Monoclinic InCu3O2 from first principles

The starting structure is that of Cu2O (Pn-3m), with 1/4 of the Cu replaced by In in one ordered arrangement.

Method
VASP relaxed the cell in PBE, with PBE PAW potentials (O, Cu, In_d), a 520 eV cutoff, Gaussian smearing of 0.02 eV. A copy was also relaxed with the machine-learned potential MACE-MPA-0.

Computing times, on virtual CPUs of a shared server
Method | k-points | One run
PBE (VASP) | 6×6×3 | 12 min on 1 CPU
MACE-MPA-0 | n/a | under 1 s on 1 CPU
One run is the wall time to compute the 12-atom cell from scratch, at fixed geometry with those k-points, plus any analysis of its bands, orbitals and charges, which differs between methods.

Properties
Method | Formation energy (eV/atom) | Volume per atom (Å³) | Bulk modulus (GPa) | Highest TO phonon at Γ (cm⁻¹)
PBE | −0.441 | 16.16 | n/a | 629
MACE-MPA-0 | −0.522 | 15.54 | 55 | 620

It has no band gap in PBE.

Stability
At 0 K, PBE finds a vibration that is very soft or unstable.

Structure
The crystal is monoclinic (P2). Its primitive cell in POSCAR format:
InCu3O2
1.0
4.6259 0 -0.4732
0 4.3955 0
-0.9699 0 9.6376
O Cu In
4 6 2
Direct
0.5 0.5466 0
0.9478 0.0109 0.7988
0.5 0.418 0.5
0.0522 0.0109 0.2012
0.2842 0.7889 0.1031
0.2091 0.2853 0.9016
0.7158 0.7889 0.8969
0.7909 0.2853 0.0984
0.2864 0.2057 0.3515
0.7136 0.2057 0.6485
0.2447 0.7269 0.6432
0.7553 0.7269 0.3568